Relaxed structures: La8Ga2Si

One point defect at a time was put into La8Ga2Si: La vacancy (next to 1 Ga, 3 La and 2 Si); Ga interstitial. The perfect cell has 33 atoms. Its lattice was held, and the atoms relaxed.

La8Ga2Si (P-1), relaxed in r2SCAN:
{"group": "P-1", "cell": {"a": 5.186, "b": 7.136, "c": 9.914, "alpha": 107.99, "beta": 105.16, "gamma": 90.0}, "sites": [["Ga", "2i", 0.3278, 0.2786, 0.6551], ["La", "2i", 0.0888, 0.4585, 0.1776], ["La", "2i", 0.1578, 0.9724, 0.3161], ["La", "2i", 0.2898, 0.6898, 0.5799], ["La", "2i", 0.4947, 0.2293, 0.9893], ["Si", "1a", 0, 0, 0]]}

La8Ga2Si (P-1), relaxed in PBEsol:
{"group": "P-1", "cell": {"a": 5.089, "b": 7.08, "c": 9.566, "alpha": 71.96, "beta": 74.57, "gamma": 90.0}, "sites": [["Ga", "2i", 0.3278, 0.2864, 0.3448], ["La", "2i", 0.0887, 0.4585, 0.8219], ["La", "2i", 0.1586, 0.9668, 0.6824], ["La", "2i", 0.2917, 0.6958, 0.4164], ["La", "2i", 0.4965, 0.2339, 0.0069], ["Si", "1a", 0, 0, 0]]}

A neutral La vacancy (next to 1 Ga, 3 La and 2 Si) in La8Ga2Si (P-1), 33-atom cell, relaxed in r2SCAN:
32
Lattice="2.2795 5.1864 -6.7616 -9.5685 -2.5932 0.0048 -2.2795 10.3728 6.7616" pbc="T T T"
La -0.591 4.726 -6.412
La -3.883 5.179 -4.654
Ga -1.93 2.583 -4.353
La -6.538 2.225 -3.988
La -6.719 7.692 -3.692
La -0.809 5.264 -3.005
La -3.438 8.202 -2.263
La -8.864 0.14 -1.896
Ga -5.605 5.207 -1.904
La -8.847 5.043 -1.772
Ga -5.514 -0.148 -1.636
La -3.515 2.573 -1.51
La -8.966 10.325 -0.79
La -6.423 2.479 -0.308
La -6.35 8.085 -0.331
La -6.453 12.815 -0.203
Si -9.506 -2.33 -0.113
Si -9.481 2.652 0.01
Si -9.3 7.391 -0.018
La -3.084 5.31 0.179
La -2.631 10.743 0.545
La -6.529 5.174 1.429
La -0.606 2.694 1.496
Ga -3.964 7.878 1.686
Ga -3.91 2.589 1.826
La -0.784 7.712 1.807
La -6.091 10.353 2.506
La -8.956 8.162 2.859
La -3.132 5.388 3.749
La -3.079 10.134 3.786
La -5.693 7.381 4.326
Ga -8.162 5.312 4.384

A neutral La vacancy (next to 1 Ga, 3 La and 2 Si) in La8Ga2Si (P-1), 33-atom cell, relaxed in PBEsol:
32
Lattice="2.2334 5.0888 -6.7183 -9.221 -2.5444 0.0567 -2.2334 10.1776 6.7183" pbc="T T T"
La -0.306 4.627 -6.136
La -3.975 4.807 -4.974
Ga -1.745 2.484 -4.284
La -6.257 2.079 -3.835
La -0.998 5.189 -2.884
La -3.373 7.849 -2.349
Ga -5.317 5.073 -1.975
La -8.433 0.215 -1.845
La -8.563 4.954 -1.805
Ga -5.22 -0.133 -1.532
La -3.342 2.473 -1.538
La -8.656 10.141 -0.78
La -6.071 7.939 -0.417
La -5.911 12.397 -0.165
La -6.143 2.499 -0.129
Si -8.822 -2.189 0.012
Si -9.15 2.682 0.061
Si -8.934 7.226 0.084
La -3.032 5.195 0.342
La -2.642 10.457 0.447
La -0.625 2.675 1.444
La -6.431 5.33 1.42
Ga -3.963 7.753 1.81
Ga -3.749 2.496 1.87
La -0.835 7.604 1.85
La -6.087 10.242 2.3
La -8.647 2.482 3.045
La -8.762 8.028 2.965
La -3.012 5.249 3.767
La -3.063 9.959 3.891
Ga -7.752 5.194 4.322
La -5.575 7.499 4.466

A neutral Ga interstitial in La8Ga2Si (P-1), 33-atom cell, relaxed in r2SCAN:
34
Lattice="2.2795 5.1864 -6.7616 -9.5685 -2.5932 0.0048 -2.2795 10.3728 6.7616" pbc="T T T"
La -4.226 5.546 -5.033
La -6.354 2.631 -3.847
La -0.279 5.192 -3.814
La -7.076 7.743 -3.172
La -2.829 3.374 -2.649
Ga -5.505 5.233 -2.133
La -3.132 7.457 -1.949
La -8.577 4.829 -1.542
Ga -5.836 10.236 -1.482
La -8.77 0.198 -1.446
Ga -1.086 5.22 -0.765
La -5.802 2.377 -0.652
La -3.106 0.149 -0.372
La -6.588 13.011 -0.272
Si -9.452 7.67 -0.243
Si -0.151 0.135 0.069
La -3.009 10.33 0.081
La -6.499 7.62 0.201
La -3.858 5.406 0.496
Si -8.528 2.534 0.626
La -0.829 7.589 1.298
Ga -3.772 13.09 1.285
La -0.999 2.943 1.459
La -9.949 10.21 1.513
Ga -4.092 2.548 1.937
La -6.009 10.635 2.067
Ga -3.836 8.129 2.216
La -6.813 4.383 2.448
La -9.032 7.364 2.986
La -2.849 10.814 3.596
La -3.228 5.14 3.664
Ga -8.028 10.036 4.369
La -5.867 7.506 4.488
La -1.922 7.959 5.08

A neutral Ga interstitial in La8Ga2Si (P-1), 33-atom cell, relaxed in PBEsol:
34
Lattice="2.2334 5.0888 -6.7183 -9.221 -2.5444 0.0567 -2.2334 10.1776 6.7183" pbc="T T T"
La -3.973 5.429 -4.954
La -6.233 2.603 -3.812
La -0.38 5.062 -3.618
La -6.786 7.619 -3.202
La -2.82 3.058 -2.424
Ga -5.34 5.153 -2.15
La -3.05 7.323 -1.842
La -8.427 0.226 -1.483
La -8.394 4.757 -1.537
Ga -5.609 10.068 -1.516
La -5.519 2.457 -0.753
Ga -1.104 5.059 -0.652
La -6.274 12.869 -0.32
La -2.982 0.131 -0.17
Si 0.05 10.048 -0.205
Si -0.048 0.152 -0.056
La -2.942 10.117 0.14
La -6.26 7.436 0.168
Si -8.136 2.485 0.619
La -3.778 5.227 0.581
La -0.759 7.419 1.385
Ga -3.683 12.817 1.442
La -0.826 2.819 1.518
La -9.619 10.082 1.524
La -5.864 10.394 1.837
Ga -3.922 2.508 2.015
Ga -3.755 7.913 2.2
La -6.517 4.375 2.41
La -8.67 7.306 2.984
La -3.125 5.076 3.648
La -2.787 10.539 3.563
Ga -7.633 9.987 4.314
La -5.623 7.449 4.583
La -1.84 7.766 5.037
